Relaxed structures: SrAg2

Biaxial strain was applied to SrAg2 in the (001) plane. Positive strain is tensile. The atoms and the rest of the lattice relaxed, so that the only stress is the imposed one.

SrAg2 (Imma), +1% biaxial strain in the (001) plane, relaxed in PBE (VASP):
{"group": "Imma", "cell": {"a": 4.897, "b": 7.848, "c": 8.313}, "sites": [["Ag", "8h", 0, 0.0527, 0.6638], ["Sr", "4e", 0, 0.25, 0.0419]]}

SrAg2 (Imma), +2% biaxial strain in the (001) plane, relaxed in PBE (VASP):
{"group": "Imma", "cell": {"a": 4.945, "b": 7.926, "c": 8.237}, "sites": [["Ag", "8h", 0, 0.0529, 0.6647], ["Sr", "4e", 0, 0.25, 0.0409]]}

SrAg2 (Imma), +3% biaxial strain in the (001) plane, relaxed in PBE (VASP):
{"group": "Imma", "cell": {"a": 4.994, "b": 8.004, "c": 8.161}, "sites": [["Ag", "8h", 0, 0.0531, 0.6657], ["Sr", "4e", 0, 0.25, 0.04]]}

SrAg2 (Imma), +3% biaxial strain in the (001) plane, other dimensions held, relaxed in PBE (VASP):
{"group": "Imma", "cell": {"a": 4.994, "b": 8.004, "c": 8.391}, "sites": [["Ag", "8h", 0, 0.0496, 0.665], ["Sr", "4e", 0, 0.25, 0.0377]]}
